Relaxed structures: ScN

In ScN, every Sc atom was replaced by Ti, V, Hf or Ta. Each began in the structure of ScN, and the atoms and the lattice relaxed within its symmetry.

VN (Fm-3m), unstable to distortion according to a learned potential, relaxed in LDA (SIESTA):
{"group": "Fm-3m", "cell": {"a": 4.056}, "sites": [["N", "4a", 0, 0, 0], ["V", "4b", 0, 0, 0.5]]}

HfN (Fm-3m), held on the lattice of ScN, relaxed in PBEsol (VASP):
{"group": "Fm-3m", "cell": {"a": 4.473}, "sites": [["Hf", "4b", 0, 0, 0.5], ["N", "4a", 0, 0, 0]]}

HfN (Fm-3m), held on the lattice of ScN, relaxed in LDA (SIESTA):
{"group": "Fm-3m", "cell": {"a": 4.434}, "sites": [["Hf", "4b", 0, 0, 0.5], ["N", "4a", 0, 0, 0]]}
